Monoclinic K5Cl3Br2 from first principles

The starting structure is that of KCl (Fm-3m), with 2/5 of the Cl replaced by Br in one ordered arrangement.

Method
PBE: plane-wave DFT (VASP), gave the structure
PET-OMat-S: machine-learned potential, relaxed for itself

Computing times, on virtual CPUs of a shared server
Method | k-points | One run
PBE (VASP) | 6×6×6 | not given
HSE06@PBE (GPAW) | 3×3×3 | 7 min on 4 CPUs
PET-OMat-S | n/a | under 1 s on 1 CPU
One run is the wall time to compute the 10-atom cell from scratch, at fixed geometry with those k-points, plus any analysis of its bands, orbitals and charges, which differs between methods.

The formation energy's elemental references include the Br2 molecule.

Structure
The crystal is monoclinic, C2/m (No. 12), with a = 15.291 Å, b = 4.599 Å, c = 11.283 Å, β = 119.5°. Its sites are Cl 4i (0.8998, 0, 0.0983), 2d (0, 1/2, 1/2); K 4i (0.0928, 0, 0.3980), 4i (0.3042, 0, 0.1954), 2b (0, 1/2, 0); Br 4i (0.2986, 0, 0.7001).

Properties
Method | Formation energy (eV/atom) | Bulk modulus (GPa) | Shear modulus (GPa)
PBE | −1.918 | 15 | 8
PET-OMat-S | −2.006 | 15 | 8

Experiment
A sample of this composition has been made, with a cell that fits Fm-3m (Cordero-Borboa et al., 2005).

Stability
At 0 K, PBE finds no imaginary vibration at the zone centre.